Relaxed structures: HfSn2GeO8

In HfSn2GeO8, every Sn atom was replaced by Si or Pb. Each began in the structure of HfSn2GeO8, and the atoms and the lattice relaxed within its symmetry.

HfSn2GeO8 (Cmm2), relaxed in optPBE-vdW (VASP):
{"group": "Cmm2", "cell": {"a": 6.705, "b": 6.744, "c": 6.344}, "sites": [["Ge", "2a", 0, 0, 0.9999], ["Hf", "2b", 0, 0.5, 0.2418], ["O", "4d", 0.1928, 0.5, 0.5001], ["O", "4d", 0.2099, 0.5, 0.0031], ["O", "4e", 0, 0.1888, 0.2322], ["O", "4e", 0, 0.1888, 0.7656], ["Sn", "2a", 0, 0, 0.4995], ["Sn", "2b", 0, 0.5, 0.7569]]}

HfSn2GeO8 (Cmm2), relaxed in LDA (GPAW):
{"group": "Cmm2", "cell": {"a": 6.567, "b": 6.604, "c": 6.214}, "sites": [["Ge", "2a", 0, 0, 0.9987], ["Hf", "2b", 0, 0.5, 0.2426], ["O", "4d", 0.1939, 0.5, 0.5024], ["O", "4d", 0.2105, 0.5, 0.0012], ["O", "4e", 0, 0.1878, 0.2327], ["O", "4e", 0, 0.1896, 0.7646], ["Sn", "2a", 0, 0, 0.4997], ["Sn", "2b", 0, 0.5, 0.7572]]}

HfSn2GeO8 (Cmm2), relaxed in vdW-DF2 (SIESTA):
{"group": "Cmm2", "cell": {"a": 6.851, "b": 6.901, "c": 6.528}, "sites": [["Ge", "2a", 0, 0, 0.0014], ["Hf", "2b", 0, 0.5, 0.2413], ["O", "4d", 0.1907, 0.5, 0.4968], ["O", "4d", 0.207, 0.5, 0.0059], ["O", "4e", 0, 0.1879, 0.7651], ["O", "4e", 0, 0.1905, 0.2333], ["Sn", "2a", 0, 0, 0.4991], ["Sn", "2b", 0, 0.5, 0.7562]]}

HfSi2GeO8 (Cmm2), relaxed in optPBE-vdW (VASP):
{"group": "Cmm2", "cell": {"a": 6.189, "b": 6.389, "c": 5.849}, "sites": [["Ge", "2a", 0, 0, 0.9881], ["Hf", "2b", 0, 0.5, 0.254], ["O", "4d", 0.1937, 0.5, 0.9703], ["O", "4d", 0.204, 0.5, 0.5273], ["O", "4e", 0, 0.1779, 0.2647], ["O", "4e", 0, 0.1986, 0.7382], ["Si", "2a", 0, 0, 0.512], ["Si", "2b", 0, 0.5, 0.7449]]}

HfSi2GeO8 (Cmm2), relaxed in LDA (GPAW):
{"group": "Cmm2", "cell": {"a": 6.098, "b": 6.286, "c": 5.767}, "sites": [["Ge", "2a", 0, 0, 0.9889], ["Hf", "2b", 0, 0.5, 0.2536], ["O", "4d", 0.1948, 0.5, 0.9702], ["O", "4d", 0.205, 0.5, 0.5274], ["O", "4e", 0, 0.1776, 0.2635], ["O", "4e", 0, 0.1996, 0.7391], ["Si", "2a", 0, 0, 0.5121], ["Si", "2b", 0, 0.5, 0.745]]}

HfPb2GeO8 (Cmm2), relaxed in optPBE-vdW (VASP):
{"group": "Cmm2", "cell": {"a": 6.862, "b": 6.868, "c": 6.583}, "sites": [["Ge", "2a", 0, 0, 0.005], ["Hf", "2b", 0, 0.5, 0.2357], ["O", "4d", 0.1862, 0.5, 0.489], ["O", "4d", 0.2161, 0.5, 0.0162], ["O", "4e", 0, 0.1827, 0.7763], ["O", "4e", 0, 0.193, 0.22], ["Pb", "2a", 0, 0, 0.4948], ["Pb", "2b", 0, 0.5, 0.7616]]}

HfPb2GeO8 (Cmm2), relaxed in LDA (GPAW):
{"group": "Cmm2", "cell": {"a": 6.711, "b": 6.715, "c": 6.425}, "sites": [["Ge", "2a", 0, 0, 0.0032], ["Hf", "2b", 0, 0.5, 0.2368], ["O", "4d", 0.1875, 0.5, 0.4922], ["O", "4d", 0.2164, 0.5, 0.0136], ["O", "4e", 0, 0.1839, 0.7743], ["O", "4e", 0, 0.1918, 0.2214], ["Pb", "2a", 0, 0, 0.4949], ["Pb", "2b", 0, 0.5, 0.762]]}

HfPb2GeO8 (Cmm2), relaxed in vdW-DF2 (SIESTA):
{"group": "Cmm2", "cell": {"a": 7.029, "b": 7.041, "c": 6.803}, "sites": [["Ge", "2a", 0, 0, 0.0072], ["Hf", "2b", 0, 0.5, 0.2352], ["O", "4d", 0.1834, 0.5, 0.4847], ["O", "4d", 0.2138, 0.5, 0.0204], ["O", "4e", 0, 0.1811, 0.7767], ["O", "4e", 0, 0.1953, 0.2196], ["Pb", "2a", 0, 0, 0.4938], ["Pb", "2b", 0, 0.5, 0.761]]}

HfPb2GeO8 (Cmm2), held on the lattice of HfSn2GeO8, relaxed in optPBE-vdW (VASP):
{"group": "Cmm2", "cell": {"a": 6.705, "b": 6.744, "c": 6.344}, "sites": [["Ge", "2a", 0, 0, 0.0028], ["Hf", "2b", 0, 0.5, 0.2369], ["O", "4d", 0.1883, 0.5, 0.4915], ["O", "4d", 0.219, 0.5, 0.0147], ["O", "4e", 0, 0.1849, 0.775], ["O", "4e", 0, 0.194, 0.2204], ["Pb", "2a", 0, 0, 0.4945], ["Pb", "2b", 0, 0.5, 0.7627]]}

HfPb2GeO8 (Cmm2), held on the lattice of HfSn2GeO8, relaxed in LDA (GPAW):
{"group": "Cmm2", "cell": {"a": 6.567, "b": 6.604, "c": 6.214}, "sites": [["Ge", "2a", 0, 0, 0.0012], ["Hf", "2b", 0, 0.5, 0.2382], ["O", "4d", 0.1895, 0.5, 0.4944], ["O", "4d", 0.2189, 0.5, 0.0128], ["O", "4e", 0, 0.186, 0.773], ["O", "4e", 0, 0.1931, 0.2213], ["Pb", "2a", 0, 0, 0.4943], ["Pb", "2b", 0, 0.5, 0.7633]]}
